Crystal record: Ga3AlPSb3 (Amm2)

Ga3AlPSb3 was modelled from Ga3AlPAs3 (Amm2; itself made from GaAs by substitution) by replacing As by Sb.

The geometry is from r2SCAN (our DFT code, 500 eV cutoff) under symmetry constraints. Values from the hybrid HSE06 (our DFT code) and PBEsol (our DFT code) follow a separate relaxation.

Computing times, on virtual CPUs of a shared AMD EPYC server
Method | k-points | One run
r2SCAN (our DFT code) | 10×6×6 | 2.7 min on 1 CPU
PBEsol (our DFT code) | 10×6×6 | 1.8 min on 1 CPU
rSCAN (VASP) | 10×6×6 | not given
TASK (VASP) | 10×6×6 | not given
HSE06 (our DFT code) | 10×6×6 | 2.7 min on 12 CPUs
HISS (our DFT code) | 10×6×6 | 2.6 min on 12 CPUs
One run is the wall time to compute the 8-atom cell from scratch, at fixed geometry with those k-points, plus any analysis of its bands, orbitals and charges, which differs between methods.

Spin-orbit coupling is left out of the properties listed below, though the crystal holds Sb. The formation energy's elemental references include orthorhombic P. The hardness isn't simulated, but is estimated as 0.151 times the shear modulus, by Teter's empirical rule. In tests on known covalent crystals, that was typically within 20% of the measured hardness, and at times 50% off. It leaves out the hardening of real samples by alloying, dopants and other defects.

Orthorhombic, Amm2 (No. 38), with a = 4.230 Å, b = 8.460 Å, c = 11.975 Å
Al 2a (0, 0, 0.9996)
P 2b (1/2, 0, 0.3748)
Ga 4e (1/2, 0.234, 0.2567), 2a (0, 0, 0.4878)
Sb 4d (0, 0.250, 0.1257), 2b (1/2, 0, 0.8729)

Al has 4 Sb at 2.60 Å.

At 0 K, r2SCAN finds no imaginary vibration at the zone centre.

Property | Method and value
Band gap (eV) | r2SCAN gives 0.00, HSE06 gives 0.22, PBEsol gives 0.00
Formation energy (eV/atom) | r2SCAN gives −0.247, HSE06 gives −0.261, PBEsol gives −0.131
Volume per atom (Å³) | r2SCAN gives 26.78, HSE06 gives 26.81, PBEsol gives 26.51
Bulk modulus (GPa) | PBEsol gives 56
Vickers hardness estimate (GPa) | PBEsol gives 4.8
Shear modulus (GPa) | PBEsol gives 32

It has no band gap in r2SCAN. The hybrid HISS in our DFT code disagrees on the band gap, giving 0.55 eV.